Relaxed structures from a DFT study of Sn on Se's site in CdSe (P63mc)

They can include metastable forms and reference structures, such as a clean host or a free molecule. Learned potentials proposed many of the starting structures, and made any amorphous part.

A periodic cell (Cd48Se47Sn, charge +3, atomic moments summing to 0.5 μB), relaxed in r2SCAN+rVV10:
96
Lattice="0 0 14.0861 12.9489 7.476 0 0 14.9521 0" pbc="T T T"
Sn 11.559 11.152 1.613
Se 10.783 13.667 2.548
Se 4.358 2.576 2.593
Se 2.212 6.224 2.624
Se 6.552 6.246 2.625
Se 0.089 9.968 2.612
Se 4.35 9.968 2.574
Se 8.706 10.033 2.61
Se 2.137 13.703 2.586
Se 6.44 13.727 2.58
Se 8.698 17.376 2.572
Se 10.851 21.14 2.58
Cd 8.68 19.858 3.442
Cd 4.396 5.053 3.55
Cd 2.235 8.719 3.523
Cd 6.459 8.734 3.5
Cd 4.31 12.438 3.465
Cd 6.506 16.218 3.452
Cd 10.887 16.309 3.537
Cd 0.032 12.433 3.566
Cd 8.54 12.539 3.572
Cd 0.136 5.145 3.733
Cd 2.641 15.965 3.696
Cd 10.331 8.379 3.803
Se 8.649 4.993 6.084
Se 2.185 8.704 6.149
Se 6.507 8.73 6.123
Se 4.336 12.453 6.099
Se 6.497 16.196 6.085
Se 10.813 16.18 6.141
Se 4.325 5.002 6.166
Se 8.645 12.473 6.175
Se 2.175 16.196 6.223
Se 12.945 19.936 6.173
Se 0.012 4.973 6.295
Se 10.812 8.725 6.296
Cd 6.506 6.235 6.991
Cd 0.031 9.958 7
Cd 4.339 9.971 6.998
Cd 2.188 13.647 7.016
Cd 6.465 13.725 6.999
Cd 4.389 17.462 6.995
Cd 8.637 17.464 6.965
Cd 2.208 6.252 7.098
Cd 8.606 9.996 7.068
Cd 10.769 13.727 7.082
Cd 10.775 21.127 7.076
Cd 0.045 2.486 7.154
Se 6.502 6.234 9.63
Se 4.338 9.946 9.637
Se 0.039 9.958 9.635
Se 2.165 13.645 9.642
Se 6.443 13.721 9.636
Se 8.645 17.44 9.606
Se 4.388 17.483 9.626
Se 2.167 6.216 9.736
Se 8.612 9.998 9.692
Se 10.763 13.721 9.722
Se 10.789 21.131 9.697
Se 0.037 2.451 9.848
Cd 4.37 5 10.527
Cd 2.185 8.735 10.526
Cd 6.472 8.7 10.528
Cd 10.692 8.655 10.493
Cd 0.01 12.425 10.532
Cd 4.328 12.421 10.516
Cd 8.571 12.491 10.525
Cd 12.927 12.517 10.52
Cd 2.352 16.104 10.457
Cd 6.511 16.201 10.513
Cd 10.811 16.254 10.483
Cd 8.608 19.897 10.529
Cd 0.108 2.387 12.874
Se 2.339 16.138 13.129
Se 10.837 16.337 13.128
Se 4.328 5.005 13.171
Se 8.61 5.007 13.17
Se 2.17 8.687 13.169
Se 6.472 8.706 13.169
Se 10.76 8.697 13.186
Se 4.311 12.435 13.156
Se 0.009 12.461 13.171
Se 8.586 12.462 13.174
Se 6.516 16.196 13.154
Se 12.884 12.462 13.337
Cd 10.625 13.904 13.893
Cd 4.316 9.953 14.014
Cd 8.579 9.971 14.01
Cd 2.164 13.665 14.023
Cd 6.426 13.718 14.025
Cd 4.418 17.496 14.034
Cd 8.637 17.48 14.022
Cd 10.79 21.137 14.009
Cd 2.198 6.225 14.07
Cd 6.47 6.238 14.083
Cd 0.083 9.988 14.063

A periodic cell (Cd48Se47Sn, charge +3, atomic moments summing to 0.5 μB), relaxed in r2SCAN+rVV10:
96
Lattice="0 0 14.0861 12.9489 7.476 0 0 14.9521 0" pbc="T T T"
Sn 0.091 0.532 1.663
Se 4.296 2.51 2.605
Se 2.227 6.197 2.593
Se 6.493 6.275 2.608
Se 4.296 10.008 2.585
Se 8.637 10.01 2.589
Se 2.095 13.687 2.556
Se 6.473 13.749 2.608
Se 10.731 13.683 2.591
Se 12.943 17.358 2.597
Se 8.635 17.463 2.59
Se 10.888 21.181 2.584
Cd 4.391 4.985 3.548
Cd 8.571 4.959 3.515
Cd 2.191 8.704 3.478
Cd 6.449 8.773 3.478
Cd 4.412 12.445 3.534
Cd 6.482 16.237 3.5
Cd 10.748 16.186 3.498
Cd 0.022 12.28 3.602
Cd 8.58 12.477 3.563
Cd 0.001 5.502 3.67
Cd 2.392 16.115 3.717
Cd 10.375 8.535 3.772
Se 8.641 4.988 6.13
Se 2.15 8.707 6.107
Se 6.473 8.725 6.111
Se 4.29 12.46 6.14
Se 6.464 16.193 6.128
Se 10.782 16.2 6.123
Se 4.327 4.965 6.162
Se 0.001 12.438 6.197
Se 8.618 12.445 6.172
Se 12.936 12.448 6.194
Se 2.143 1.24 6.268
Se 10.787 8.711 6.288
Cd 2.184 6.238 7.007
Cd 6.478 6.242 7.003
Cd 0 9.921 7.027
Cd 4.303 9.944 6.987
Cd 6.455 13.707 7.005
Cd 10.75 13.733 7.021
Cd 8.621 17.437 6.999
Cd 8.57 9.976 7.076
Cd 12.945 9.983 7.129
Cd 2.153 13.666 7.083
Cd 4.356 17.447 7.066
Cd 10.784 21.122 7.076
Se 6.497 6.241 9.636
Se 2.225 6.251 9.633
Se 4.326 9.964 9.622
Se 6.483 13.718 9.638
Se 10.758 13.729 9.647
Se 8.629 17.445 9.633
Se 0.009 9.927 9.654
Se 8.615 9.977 9.701
Se 2.167 13.674 9.713
Se 4.335 17.446 9.697
Se 10.808 21.143 9.703
Se 0 2.529 9.806
Cd 4.362 4.995 10.517
Cd 0.019 5.146 10.46
Cd 2.187 8.731 10.519
Cd 6.451 8.713 10.523
Cd 10.73 8.677 10.499
Cd 0.011 12.397 10.521
Cd 4.365 12.436 10.495
Cd 8.619 12.476 10.526
Cd 2.213 16.162 10.511
Cd 6.498 16.189 10.525
Cd 10.775 16.216 10.518
Cd 8.617 19.917 10.512
Cd 12.929 10.096 13.012
Se 0.001 5.156 13.138
Se 4.409 12.415 13.141
Se 4.331 4.97 13.161
Se 8.569 4.953 13.158
Se 2.171 8.727 13.16
Se 6.478 8.704 13.166
Se 10.761 8.68 13.213
Se 8.625 12.454 13.167
Se 2.157 16.15 13.249
Se 6.457 16.188 13.168
Se 10.766 16.213 13.16
Se 12.941 19.868 13.175
Cd 2.221 13.541 13.889
Cd 10.744 21.061 13.937
Cd 4.341 2.508 14.041
Cd 2.233 6.257 14.032
Cd 4.328 9.937 14.03
Cd 8.595 9.982 14.018
Cd 10.725 13.745 14.028
Cd 8.608 17.423 14.035
Cd 12.945 17.375 14.045
Cd 6.457 6.236 14.055
Cd 6.5 13.723 14.056

A periodic cell (Cd24Se23Sn, charge +3, atomic moments summing to 0.5 μB), relaxed in r2SCAN+rVV10:
48
Lattice="8.6326 0 -7.0431 -4.3163 7.476 -7.0431 4.3163 7.476 7.0431" pbc="T T T"
Cd 4.341 4.919 -10.445
Cd 1.728 8.418 -10.422
Se 2.228 8.594 -7.904
Se 6.464 8.689 -7.863
Se 4.296 4.955 -7.838
Cd 0.205 9.992 -7.124
Cd 6.439 6.189 -7.023
Cd 4.322 9.909 -7.011
Cd 8.589 9.966 -6.987
Cd 6.473 13.588 -6.972
Cd 2.121 6.121 -6.944
Se 4.331 2.547 -4.398
Se -2.199 6.192 -4.356
Se 6.435 6.28 -4.393
Se -0.01 10.008 -4.422
Se 4.214 9.979 -4.392
Se 8.506 9.955 -4.371
Se 6.506 13.589 -4.359
Se 2.146 6.186 -4.315
Cd 10.596 8.617 -3.635
Cd 2.208 1.273 -3.52
Cd -0.027 5.002 -3.491
Cd 4.342 5.011 -3.452
Cd 2.177 8.65 -3.453
Cd 6.336 8.762 -3.451
Cd -2.059 8.576 -3.377
Cd 4.322 12.409 -3.423
Cd 0.095 12.501 -3.415
Cd 8.586 5.511 -3.251
Cd -0.195 2.321 -1.165
Se 10.563 8.524 -0.962
Se -0.027 4.906 -0.789
Se 8.588 4.93 -0.769
Se 4.369 5.003 -0.834
Se 2.108 8.746 -0.827
Se 6.393 8.713 -0.814
Se -0.003 12.437 -0.823
Se 4.284 12.412 -0.79
Se 2.192 1.251 -0.749
Cd 2.177 6.249 -0.13
Cd 8.557 9.949 -0.008
Cd 6.482 6.267 0.113
Cd 4.27 9.94 0.109
Cd 2.141 13.649 0.058
Sn 1.686 3.177 1.542
Se 2.187 6.078 2.571
Se 6.527 6.258 2.742
Se 4.239 9.905 2.821

A periodic cell (Cd24Se23Sn, charge +4), relaxed in HSE06:
48
Lattice="8.6326 0 -7.0431 -4.3163 7.476 -7.0431 4.3163 7.476 7.0431" pbc="T T T"
Cd 4.305 5.038 -10.359
Cd 1.669 8.484 -10.169
Se 4.272 5.047 -7.762
Se 2.067 8.704 -7.67
Se 6.473 8.695 -7.715
Cd 6.476 6.186 -6.951
Cd 4.287 9.908 -6.886
Cd 6.476 13.751 -6.931
Cd 2.099 6.189 -6.809
Cd -0.041 10.022 -6.83
Cd 8.595 9.985 -6.82
Sn 8.314 2.536 -6.019
Se 4.524 2.59 -4.519
Se 6.467 6.211 -4.312
Se 6.534 13.763 -4.312
Se -2.187 6.244 -4.239
Se 2.159 6.263 -4.195
Se 4.324 9.99 -4.242
Se 8.603 10.015 -4.183
Se 0.064 10.079 -4.215
Cd -0.014 5.075 -3.467
Cd 4.387 12.498 -3.461
Cd 4.31 4.984 -3.425
Cd 6.449 8.696 -3.44
Cd 2.179 8.766 -3.357
Cd 0.044 12.527 -3.265
Cd 8.63 5.464 -3.181
Cd -1.661 8.527 -3.176
Cd 0.522 2.16 -2.039
Se 4.265 4.926 -0.815
Se 11.026 8.776 -0.85
Se 4.294 12.509 -0.801
Se -0.033 4.702 -0.696
Se 8.662 4.947 -0.684
Se 6.539 8.62 -0.715
Se 2.063 8.657 -0.707
Se -0.039 12.448 -0.678
Cd 4.289 9.949 -0.384
Cd 8.75 10.005 -0.196
Se 1.898 1.336 -0.109
Cd 2.124 6.14 0.046
Cd 6.415 6.032 0.133
Cd 2.123 13.603 0.153
Cd 6.628 8.753 2.338
Se 4.3 10.033 2.552
Se 2.196 6.127 2.706
Se 6.489 6.225 2.773
Cd 2.1 8.646 3.294

A periodic cell (Cd24Se23Sn, charge +3, net moment 1 μB), relaxed in HSE06:
48
Lattice="8.6326 0 -7.0431 -4.3163 7.476 -7.0431 4.3163 7.476 7.0431" pbc="T T T"
Cd 4.314 4.989 -10.433
Cd 1.713 8.471 -10.348
Se 4.298 4.993 -7.827
Se 2.138 8.681 -7.83
Se 6.435 8.67 -7.836
Cd 4.283 9.962 -7.016
Cd 8.533 9.999 -6.984
Cd 6.487 13.67 -7.001
Cd 2.144 6.195 -6.904
Cd 6.438 6.185 -6.944
Se 4.335 2.553 -4.417
Se -2.153 6.143 -4.364
Se -0.051 10.043 -4.388
Se 4.291 9.978 -4.393
Se 8.489 10.021 -4.37
Se 6.512 13.683 -4.375
Se 2.147 6.258 -4.269
Se 6.451 6.277 -4.336
Cd 10.544 8.679 -3.627
Cd 0.033 4.934 -3.549
Cd 4.329 5.01 -3.466
Cd 2.162 8.786 -3.499
Cd 8.543 5.151 -3.352
Cd 6.386 8.751 -3.413
Cd 4.374 12.413 -3.439
Cd 0.101 12.535 -3.422
Cd -1.677 8.394 -3.268
Cd -0.13 2.323 -1.214
Se 10.589 8.606 -0.982
Se 2.178 1.199 -0.877
Se 2.1 8.866 -0.855
Se 4.356 4.967 -0.847
Se 8.638 4.959 -0.808
Se 6.398 8.708 -0.785
Se -0.009 12.468 -0.829
Se 4.336 12.454 -0.797
Se 0.037 4.932 -0.715
Cd 2.3 6.403 -0.215
Cd 4.319 2.492 -0.007
Cd 8.553 9.978 -0.018
Cd 2.16 13.658 0.016
Cd 6.487 6.224 0.05
Cd 4.293 9.991 0.097
Sn 1.361 3.674 1.533
Se 2.221 6.144 2.52
Se 6.557 6.19 2.677
Se 4.264 9.855 2.818
Cd 6.576 8.664 3.473

A periodic cell (Cd24Se23Sn, charge +2), relaxed in HSE06:
48
Lattice="8.6326 0 -7.0431 -4.3163 7.476 -7.0431 4.3163 7.476 7.0431" pbc="T T T"
Cd 4.266 5.05 -10.482
Se 4.298 5.011 -7.858
Se 2.205 8.742 -7.933
Se 6.384 8.675 -7.758
Cd 4.24 2.531 -7.028
Cd 2.161 6.275 -6.974
Cd 8.513 9.993 -6.968
Cd 6.471 13.646 -6.993
Cd 6.426 6.172 -6.859
Cd 4.235 10.026 -6.855
Se 4.407 2.589 -4.397
Se -2.165 6.191 -4.376
Se -0.082 10.023 -4.42
Se 6.527 13.903 -4.362
Se 6.569 6.203 -4.26
Se 2.111 6.315 -4.323
Se 4.324 10.028 -4.25
Se 8.507 10.038 -4.348
Cd 6.677 1.484 -3.559
Cd 0.014 4.951 -3.553
Cd 10.535 8.612 -3.617
Cd 4.307 5.097 -3.543
Cd 2.149 8.817 -3.454
Cd 6.438 8.69 -3.385
Cd 4.42 12.549 -3.424
Cd 8.083 4.14 -3.335
Cd -1.756 8.443 -3.206
Cd -0.126 2.338 -1.217
Se 10.592 8.608 -0.972
Se 2.187 1.193 -0.928
Se 8.63 4.935 -0.858
Se 4.321 4.974 -0.885
Se -0.019 12.453 -0.864
Se 0.01 4.947 -0.752
Se 2.087 8.833 -0.808
Se 4.339 12.473 -0.78
Se 6.409 8.703 -0.749
Cd 4.357 2.471 -0.085
Cd 2.288 6.376 -0.07
Cd 6.496 6.177 0.012
Cd 2.136 13.665 -0.001
Cd 4.288 9.994 0.094
Sn 1.383 3.592 1.535
Se 2.05 6.031 2.598
Se 6.534 6.189 2.657
Se 4.272 9.847 2.821
Cd 6.652 8.675 3.424
Cd 4.348 5.086 3.554

A periodic cell (Cd24Se23Sn, charge +1, net moment 3 μB), relaxed in HSE06:
48
Lattice="8.6326 0 -7.0431 -4.3163 7.476 -7.0431 4.3163 7.476 7.0431" pbc="T T T"
Cd 4.321 4.977 -10.54
Cd 1.929 8.592 -10.459
Se 4.307 4.979 -7.909
Se 2.145 8.7 -7.865
Se 6.479 8.714 -7.869
Cd 2.15 6.194 -7.017
Cd 6.454 6.207 -7.034
Cd 4.309 9.957 -7.037
Cd 6.482 13.698 -7.034
Se 4.292 2.516 -4.416
Sn 8.638 2.487 -4.416
Se -2.157 6.196 -4.415
Se 2.165 6.236 -4.384
Se 6.443 6.255 -4.398
Se 0.047 9.999 -4.392
Se 4.317 9.973 -4.405
Se 8.622 9.975 -4.387
Se 6.473 13.668 -4.397
Cd 0.017 4.971 -3.556
Cd 4.308 4.99 -3.495
Cd 2.189 8.719 -3.506
Cd 6.464 8.749 -3.51
Cd 4.304 12.441 -3.51
Cd 0.019 12.478 -3.483
Cd 8.645 5.264 -3.422
Cd -1.909 8.589 -3.417
Se 2.198 1.219 -0.899
Se -0.008 5.018 -0.902
Se 4.315 4.976 -0.867
Se 2.151 8.724 -0.872
Se 6.465 8.707 -0.874
Se 10.744 8.693 -0.91
Se 4.318 12.445 -0.873
Se -0.007 12.454 -0.857
Se 8.623 4.985 -0.831
Cd -0.007 2.48 -0.318
Cd 4.31 2.504 0.016
Cd 2.164 6.232 -0.028
Cd 6.45 6.233 0.02
Cd 0.013 9.973 0.022
Cd 4.314 9.955 -0.009
Cd 8.61 9.965 -0.018
Cd 2.164 13.682 -0.02
Se 2.204 6.244 2.62
Se 4.323 9.962 2.639
Se 6.483 6.224 2.654
Cd 2.152 8.739 3.479
Cd 6.469 8.71 3.494

A periodic cell (Cd24Se23Sn, net moment 2 μB), relaxed in HSE06:
48
Lattice="8.6326 0 -7.0431 -4.3163 7.476 -7.0431 4.3163 7.476 7.0431" pbc="T T T"
Cd 4.316 5 -10.559
Se 6.477 8.701 -7.968
Se 4.323 4.992 -7.919
Se 2.166 8.713 -7.823
Cd 4.351 9.986 -7.055
Cd 8.611 9.963 -7.064
Cd 2.161 6.197 -7.017
Cd 6.485 6.223 -7.03
Cd 0.004 9.984 -7.007
Se 4.286 2.548 -4.435
Sn 8.65 2.523 -4.413
Se -2.108 6.111 -4.431
Se 2.15 6.237 -4.378
Se 6.418 6.328 -4.396
Se 0.059 9.996 -4.376
Se 4.32 9.995 -4.407
Se 8.622 9.997 -4.416
Se 6.479 13.754 -4.358
Cd -2.007 8.579 -3.591
Cd 0.043 4.928 -3.496
Cd 4.32 5.024 -3.506
Cd 2.2 8.723 -3.503
Cd 6.471 8.787 -3.499
Cd 4.319 12.472 -3.536
Cd 6.299 1.254 -3.384
Cd 8.494 5.055 -3.38
Se 2.282 1.176 -0.976
Se -0.008 4.929 -0.857
Se 4.295 4.985 -0.865
Se 2.148 8.704 -0.861
Se 6.479 8.721 -0.861
Se 10.784 8.715 -0.937
Se 4.337 12.439 -0.892
Se -0.018 12.466 -0.857
Se 8.63 5.037 -0.751
Cd 0.096 2.35 -0.171
Cd 2.126 6.208 0.022
Cd 6.432 6.236 0.035
Cd 10.808 6.273 0.045
Cd 4.311 9.959 -0.016
Cd 8.652 9.972 -0.037
Cd 2.174 13.671 -0.027
Se 4.317 9.938 2.628
Se 2.085 6.212 2.663
Se 6.447 6.202 2.665
Cd 6.486 8.703 3.436
Cd 4.254 5.016 3.545
Cd 2.137 8.711 3.458

A periodic cell (Cd24Se23Sn, charge -1, net moment 1 μB), relaxed in HSE06:
48
Lattice="8.6326 0 -7.0431 -4.3163 7.476 -7.0431 4.3163 7.476 7.0431" pbc="T T T"
Cd 4.379 5.021 -10.557
Cd 6.418 8.593 -10.427
Cd 2.111 8.69 -10.406
Se 4.337 4.981 -7.91
Se 2.124 8.729 -7.786
Se 6.516 8.669 -7.781
Cd 8.568 2.471 -7.125
Cd -2.17 6.269 -7.088
Cd 4.347 9.981 -7.069
Cd 2.173 6.204 -7.032
Cd 6.517 6.163 -6.964
Cd -0.082 9.949 -6.965
Sn 8.688 2.514 -4.451
Se -2.091 6.158 -4.455
Se 4.36 2.498 -4.433
Se 2.216 6.233 -4.395
Se 4.298 10.002 -4.403
Se 8.64 10.015 -4.399
Se 6.498 13.712 -4.359
Se 6.439 6.321 -4.341
Se -0.039 9.929 -4.331
Cd 0.055 4.962 -3.6
Cd 4.355 4.97 -3.498
Cd 2.157 8.735 -3.533
Cd 6.466 8.801 -3.53
Cd 4.321 12.475 -3.536
Cd 8.551 4.996 -3.423
Se 2.166 1.246 -0.978
Se -0.013 4.996 -0.984
Se 10.74 8.682 -1.01
Se 4.297 4.957 -0.852
Se 2.161 8.708 -0.881
Se 6.47 8.719 -0.88
Se -0.011 12.469 -0.886
Se 4.318 12.47 -0.887
Se 8.637 5.033 -0.76
Cd 2.11 6.196 -0.012
Cd 6.439 6.227 0.02
Cd 10.812 6.272 0.038
Cd 8.657 9.944 -0.041
Cd 0.025 9.988 0.006
Cd 4.314 9.972 -0.036
Se 2.122 6.22 2.624
Se 4.352 9.943 2.596
Se 6.454 6.212 2.657
Cd 2.166 8.71 3.413
Cd 4.272 4.97 3.502
Cd 6.523 8.72 3.454

A periodic cell (Cd24Se23Sn, charge -2), relaxed in HSE06:
48
Lattice="8.6326 0 -7.0431 -4.3163 7.476 -7.0431 4.3163 7.476 7.0431" pbc="T T T"
Cd 4.354 5.065 -10.561
Cd 2.166 8.73 -10.522
Cd 6.466 8.762 -10.478
Se 4.335 4.977 -7.908
Se 2.07 8.694 -7.826
Se 6.517 8.663 -7.796
Cd 4.297 9.954 -7.157
Cd -2.186 6.27 -7.057
Cd 8.602 2.521 -7.045
Cd 2.161 6.204 -7.035
Cd -0.088 9.922 -6.957
Cd 6.47 13.744 -6.955
Cd 6.509 6.171 -6.943
Se 4.333 9.953 -4.466
Se 4.259 2.47 -4.432
Sn 8.629 2.48 -4.401
Se -2.114 6.238 -4.428
Se 2.243 6.212 -4.392
Se 8.633 10.04 -4.387
Se 6.501 6.264 -4.316
Se 0.082 9.943 -4.329
Se 6.423 13.647 -4.325
Cd 0.034 5.015 -3.619
Cd 4.385 4.923 -3.509
Cd 8.72 4.959 -3.481
Cd 2.233 8.704 -3.526
Cd 6.481 8.756 -3.547
Cd 4.279 12.399 -3.526
Se 2.142 1.239 -0.971
Se -0.023 5.019 -1.003
Se 10.757 8.689 -0.967
Se 4.293 4.94 -0.856
Se 2.155 8.706 -0.876
Se 6.462 8.709 -0.889
Se -0.03 12.474 -0.875
Se 4.293 12.453 -0.872
Se 8.635 5.033 -0.792
Cd 2.11 6.185 -0.02
Cd 6.443 6.212 0.016
Cd 8.653 9.939 -0.018
Cd 0.009 9.985 0.015
Cd 4.311 9.957 -0.018
Se 2.195 6.321 2.607
Se 4.325 9.988 2.61
Se 6.447 6.196 2.656
Cd 4.261 4.969 3.511
Cd 6.462 8.701 3.463
Cd 2.156 8.777 3.47

A periodic cell (Cd24Se23Sn, charge +2, net moment 2 μB), relaxed in HSE06:
48
Lattice="8.6326 0 -7.0431 -4.3163 7.476 -7.0431 4.3163 7.476 7.0431" pbc="T T T"
Cd 4.374 4.931 -10.523
Cd 1.75 8.468 -10.383
Se 4.297 4.945 -7.907
Se 2.191 8.701 -7.873
Se 6.478 8.715 -7.887
Cd 6.435 6.195 -7.079
Cd 2.151 6.187 -7.022
Cd 0.028 9.947 -7.014
Cd 8.648 9.927 -7.011
Cd 4.341 9.97 -7.039
Cd 6.536 13.703 -6.997
Sn 9.367 3.288 -4.598
Se 4.367 2.546 -4.453
Se -2.219 6.281 -4.451
Se 2.092 6.178 -4.394
Se 6.255 6.397 -4.44
Se 8.662 9.913 -4.373
Se 0.148 9.971 -4.395
Se 4.266 10.021 -4.406
Se 6.514 13.648 -4.37
Cd -0.109 4.929 -3.66
Cd 2.199 1.333 -3.553
Cd 4.237 4.996 -3.462
Cd 2.237 8.631 -3.466
Cd 10.757 8.571 -3.544
Cd 6.417 8.876 -3.491
Cd 0.046 12.424 -3.454
Cd 4.281 12.476 -3.505
Cd -1.849 8.636 -3.417
Cd 8.189 5.492 -3.096
Se -0.051 5.053 -0.999
Se 2.227 1.237 -0.908
Se 6.464 8.704 -0.863
Se 10.819 8.671 -0.903
Se 4.306 12.455 -0.866
Se 4.306 4.952 -0.84
Se 2.17 8.687 -0.83
Se -0.012 12.412 -0.842
Se 8.584 5.056 -0.638
Cd 0.044 2.538 -0.388
Cd 2.131 6.194 -0.069
Cd 8.642 9.922 -0.07
Cd 2.138 13.692 -0.055
Cd 4.321 9.971 -0.003
Cd 6.35 6.271 0.138
Se 1.999 5.821 2.61
Se 4.263 9.866 2.646
Se 6.435 6.291 2.743

A periodic cell (Cd24Se23Sn, charge +4), relaxed in DD-RSH-CAM:
48
Lattice="8.6326 0 -7.0431 -4.3163 7.476 -7.0431 4.3163 7.476 7.0431" pbc="T T T"
Cd 4.291 5.043 -10.358
Cd 1.691 8.509 -10.178
Se 4.266 5.057 -7.762
Se 2.076 8.712 -7.67
Se 6.467 8.689 -7.703
Cd 6.484 6.173 -6.955
Cd 6.477 13.755 -6.936
Cd 2.096 6.201 -6.807
Cd 4.29 9.903 -6.848
Cd -0.038 10.017 -6.825
Cd 8.589 9.985 -6.815
Sn 8.311 2.532 -6.003
Se 4.536 2.599 -4.544
Se 6.469 6.209 -4.313
Se 6.53 13.776 -4.316
Se -2.202 6.257 -4.229
Se 2.155 6.269 -4.187
Se 4.325 9.995 -4.205
Se 8.596 10.015 -4.171
Se 0.062 10.084 -4.208
Cd -0.026 5.078 -3.488
Cd 4.382 12.519 -3.453
Cd 4.307 4.983 -3.43
Cd 6.451 8.687 -3.418
Cd 2.168 8.768 -3.336
Cd 0.048 12.534 -3.268
Cd 8.624 5.42 -3.185
Cd -1.689 8.551 -3.175
Cd 0.544 2.148 -2.048
Se 11.055 8.776 -0.854
Se 4.263 4.92 -0.82
Se 4.291 12.516 -0.794
Se -0.035 4.669 -0.702
Se 8.67 4.931 -0.68
Se 2.06 8.646 -0.686
Se 6.55 8.614 -0.68
Se -0.039 12.445 -0.678
Cd 4.289 9.95 -0.395
Cd 8.782 10.012 -0.219
Se 1.895 1.34 -0.082
Cd 2.112 6.115 0.044
Cd 6.419 6.009 0.131
Cd 2.116 13.609 0.161
Cd 6.636 8.767 2.229
Se 4.296 10.041 2.536
Se 2.189 6.114 2.707
Se 6.487 6.246 2.773
Cd 2.102 8.643 3.256

A periodic cell (Cd24Se23Sn, charge +3, net moment 1 μB), relaxed in DD-RSH-CAM:
48
Lattice="8.6326 0 -7.0431 -4.3163 7.476 -7.0431 4.3163 7.476 7.0431" pbc="T T T"
Cd 4.313 4.989 -10.433
Cd 1.729 8.479 -10.354
Se 4.299 4.993 -7.827
Se 2.144 8.68 -7.832
Se 6.433 8.669 -7.836
Cd 4.284 9.961 -7.014
Cd 8.531 10.001 -6.983
Cd 6.487 13.671 -7
Cd 2.146 6.196 -6.903
Cd 6.441 6.184 -6.944
Se 4.338 2.555 -4.417
Se -2.154 6.142 -4.365
Se -0.058 10.046 -4.389
Se 4.292 9.977 -4.393
Se 8.489 10.021 -4.368
Se 6.513 13.685 -4.375
Se 2.146 6.262 -4.264
Se 6.452 6.277 -4.336
Cd 10.541 8.669 -3.631
Cd 0.032 4.936 -3.544
Cd 4.328 5.011 -3.466
Cd 2.159 8.792 -3.501
Cd 6.386 8.751 -3.411
Cd 4.376 12.411 -3.438
Cd 0.101 12.536 -3.423
Cd 8.539 5.147 -3.348
Cd -1.69 8.399 -3.272
Cd -0.132 2.32 -1.219
Se 10.586 8.604 -0.984
Se 2.178 1.201 -0.875
Se 2.099 8.875 -0.857
Se 4.356 4.966 -0.846
Se 8.639 4.957 -0.804
Se 6.395 8.708 -0.783
Se -0.01 12.469 -0.83
Se 4.337 12.454 -0.795
Se 0.044 4.927 -0.708
Cd 2.301 6.409 -0.222
Cd 4.324 2.49 -0.008
Cd 8.553 9.978 -0.018
Cd 2.16 13.659 0.016
Cd 6.487 6.223 0.051
Cd 4.292 9.993 0.103
Sn 1.37 3.668 1.526
Se 2.212 6.13 2.511
Se 6.559 6.19 2.678
Se 4.26 9.854 2.827
Cd 6.577 8.665 3.472

A periodic cell (Cd24Se23Sn, charge +2), relaxed in DD-RSH-CAM:
48
Lattice="8.6326 0 -7.0431 -4.3163 7.476 -7.0431 4.3163 7.476 7.0431" pbc="T T T"
Cd 4.266 5.049 -10.482
Se 4.299 5.011 -7.857
Se 2.209 8.742 -7.94
Se 6.381 8.675 -7.758
Cd 4.241 2.53 -7.027
Cd 2.161 6.277 -6.974
Cd 8.51 9.995 -6.966
Cd 6.473 13.648 -6.993
Cd 6.428 6.171 -6.86
Cd 4.237 10.025 -6.853
Se 4.412 2.589 -4.394
Se -2.167 6.192 -4.377
Se -0.086 10.025 -4.421
Se 6.526 13.897 -4.363
Se 6.572 6.204 -4.259
Se 2.109 6.319 -4.321
Se 8.508 10.038 -4.346
Se 4.326 10.028 -4.247
Cd 6.681 1.475 -3.567
Cd 0.013 4.953 -3.551
Cd 10.531 8.6 -3.62
Cd 4.306 5.099 -3.543
Cd 2.147 8.822 -3.455
Cd 6.44 8.691 -3.383
Cd 4.42 12.548 -3.423
Cd 8.087 4.154 -3.328
Cd -1.769 8.449 -3.21
Cd -0.126 2.336 -1.222
Se 10.591 8.607 -0.973
Se 2.188 1.192 -0.928
Se 8.634 4.938 -0.853
Se 4.32 4.972 -0.884
Se -0.018 12.454 -0.866
Se 2.085 8.841 -0.808
Se 4.34 12.472 -0.777
Se 0.014 4.945 -0.749
Se 6.407 8.704 -0.745
Cd 4.36 2.468 -0.086
Cd 2.288 6.381 -0.074
Cd 6.496 6.177 0.011
Cd 2.136 13.665 -0.001
Cd 4.287 9.995 0.1
Sn 1.394 3.587 1.526
Se 2.038 6.018 2.594
Se 6.534 6.186 2.656
Se 4.267 9.844 2.829
Cd 6.653 8.674 3.424
Cd 4.345 5.086 3.553

A periodic cell (Cd24Se23Sn, charge +1, net moment 3 μB), relaxed in DD-RSH-CAM:
48
Lattice="8.6326 0 -7.0431 -4.3163 7.476 -7.0431 4.3163 7.476 7.0431" pbc="T T T"
Cd 4.32 4.976 -10.54
Cd 1.917 8.585 -10.453
Se 4.307 4.979 -7.909
Se 2.146 8.7 -7.862
Se 6.479 8.715 -7.866
Cd 2.151 6.193 -7.016
Cd 6.453 6.208 -7.034
Cd 4.309 9.957 -7.035
Cd 6.482 13.697 -7.034
Se 4.29 2.518 -4.417
Sn 8.638 2.488 -4.418
Se -2.159 6.194 -4.417
Se 2.164 6.237 -4.383
Se 6.441 6.256 -4.398
Se 0.049 10 -4.392
Se 4.317 9.972 -4.404
Se 8.622 9.974 -4.387
Se 6.473 13.666 -4.398
Cd 0.017 4.971 -3.557
Cd 4.307 4.991 -3.495
Cd 2.19 8.719 -3.506
Cd 6.463 8.749 -3.51
Cd 4.304 12.44 -3.51
Cd 0.019 12.478 -3.483
Cd 8.645 5.277 -3.417
Cd -1.898 8.582 -3.412
Se 2.201 1.218 -0.899
Se -0.008 5.021 -0.903
Se 4.315 4.976 -0.867
Se 2.151 8.724 -0.872
Se 6.465 8.707 -0.875
Se 10.741 8.691 -0.912
Se 4.319 12.445 -0.873
Se -0.007 12.454 -0.857
Se 8.623 4.984 -0.828
Cd -0.007 2.48 -0.336
Cd 4.311 2.505 0.016
Cd 2.166 6.234 -0.029
Cd 6.45 6.233 0.021
Cd 0.014 9.973 0.023
Cd 4.315 9.955 -0.008
Cd 8.609 9.966 -0.019
Cd 2.164 13.68 -0.021
Se 2.206 6.244 2.619
Se 4.323 9.962 2.64
Se 6.484 6.224 2.655
Cd 2.152 8.739 3.478
Cd 6.469 8.71 3.493
